Ti2TaMoAl12 (P4/mmm)

Ti2TaMoAl12 was modelled from Ti2WMoAl12 (P4/mmm; itself made from TiMoAl6 by substitution) by replacing W by Ta.

Structure relaxed by PBEsol in the program VASP. Also run on that structure: r2SCAN (GPAW). Relaxed separately: the machine-learned potential PET-OMat-S.

Computing times, on virtual CPUs of a shared server
Method | k-points | One run
PBEsol (VASP) | 9×9×2 | not given
r2SCAN (GPAW) | 9×9×2 | 5.7 min on 6 CPUs
PET-OMat-S | n/a | under 1 s on 1 CPU
One run is the wall time to compute the 16-atom cell from scratch, at fixed geometry with those k-points, plus any analysis of its bands, orbitals and charges, which differs between methods.

The density of states is a broadened average over interpolated bands, and can be 20% or more from the value at the Fermi level itself.

The crystal is tetragonal (P4/mmm). Its primitive cell in extended XYZ format, in Å:
16
Lattice="3.8026 0 0 0 3.8026 0 0 0 16.9749" pbc="T T T"
Al 1.901 1.901 0
Al 0 0 4.238
Al 0 1.901 2.117
Al 1.901 0 6.339
Al 1.901 0 2.117
Al 0 1.901 6.339
Al 1.901 1.901 8.487
Al 0 0 12.737
Al 0 1.901 10.636
Al 1.901 0 14.857
Al 1.901 0 10.636
Al 0 1.901 14.857
Ti 1.901 1.901 4.205
Ti 1.901 1.901 12.77
Mo 0 0 0
Ta 0 0 8.487

Formation energy (eV/atom): PBEsol gives −0.364, PET-OMat-S gives −0.354
Volume per atom (Å³): PBEsol gives 15.34, PET-OMat-S gives 15.65
Bulk modulus (GPa): PET-OMat-S gives 115
Density of states within 0.4 eV of E_F (states/eV per atom): PBEsol gives 0.34, r2SCAN gives 0.29

It has no band gap in PBEsol, and the states at the Fermi level are mainly Ti d and Mo d. The force field EAM disagrees on the bulk modulus, giving 65 GPa.

At 0 K, PET-OMat-S finds it unstable, with imaginary vibration in a supercell of 64 atoms (down to 52i cm⁻¹).